Relaxed structures: TiCo3

In TiCo3, every Ti atom was replaced by Mn or Ta. Each began in the structure of TiCo3, and the atoms and the lattice relaxed within its symmetry.

MnCo3 (Pm-3m), held on the lattice of TiCo3, spin-polarized, relaxed in PBE (VASP):
{"group": "Pm-3m", "cell": {"a": 3.602}, "sites": [["Co", "3c", 0, 0.5, 0.5], ["Mn", "1a", 0, 0, 0]]}
